Fe2Cu4AlIn7 (C2)

Fe2Cu4AlIn7 was built from FeCu2Al4 (I4/mmm) by replacing 87.5% of the Al by In in an ordered pattern.

Method
We optimised the atoms and lattice with plane-wave r2SCAN in VASP, keeping the symmetry. For comparison we relaxed it with PBEsol (VASP) and the machine-learned potential PET-OMat-S.

Computing times, on virtual CPUs of a shared AMD EPYC server
Method | k-points | One run
r2SCAN (VASP) | 5×6×6 | not given
r2SCAN (GPAW) | 5×6×6 | 19 min on 8 CPUs
PBEsol (VASP) | 5×6×6 | not given
PET-OMat-S | n/a | under 1 s on 1 CPU
PBEsol+DMFT (w2dynamics) | 6×6×6 | not given
One run is the wall time to compute the 14-atom cell from scratch, at fixed geometry with those k-points, plus any analysis of its bands, orbitals and charges, which differs between methods. DMFT's k-points and times are for primitive cells, which can have fewer atoms, and one run covers its bands and all the iterations of its loop.

r2SCAN tends to overstate a metal's moments. The spins were started parallel, and another order may lie lower. The k-mesh alone changes the proportions of a cell here by 0.9%, so axial ratios and single lattice constants are uncertain by about that much.

Structure
The crystal is monoclinic (C2). Its primitive cell in POSCAR format:
Fe2Cu4AlIn7
1.0
-4.4269 4.4887 0
-4.4245 -4.4869 0
2.2123 2.2434 6.3019
In Al Fe Cu
7 1 2 4
Direct
0.75 0.3762 0.2525
0.25 0.8593 0.2187
0.75 0.131 0.762
0.25 0.6267 0.7533
0.75 0.8681 0.2362
0.25 0.3687 0.2375
0.75 0.622 0.744
0.25 0.1372 0.7745
0.0003 0.0019 0.9913
0.4997 0.4894 0.9913
0.0271 0.2208 0.5005
0.4729 0.7797 0.5005
0.4746 0.2303 0.5189
0.0254 0.7886 0.5189

Properties
Formation energy (eV/atom): r2SCAN gives 0.072, PBEsol gives 0.075, PET-OMat-S gives 0.101
Spin moment per atom (μB): r2SCAN gives 0.28, PBEsol gives 0.17
Volume per atom (Å³): r2SCAN gives 17.88, PBEsol gives 17.21, PET-OMat-S gives 18.15
Bulk modulus (GPa): PET-OMat-S gives 70

It has no band gap in r2SCAN. Dynamical mean-field theory (PBEsol+DMFT in w2dynamics; U = 6.6 eV and J = 0.82 eV on Fe d) describes the paramagnet at 600 K. Such results depend on U and J. The paramagnet is a metal whose quasiparticles are damped, so its mass enhancement is rough. It has a mass enhancement of 3.7 and unscreened d moments of up to 1.6 μB.

Stability
At 0 K, PET-OMat-S finds no imaginary vibration in a supercell of 56 atoms. In r2SCAN it is unstable against its elements.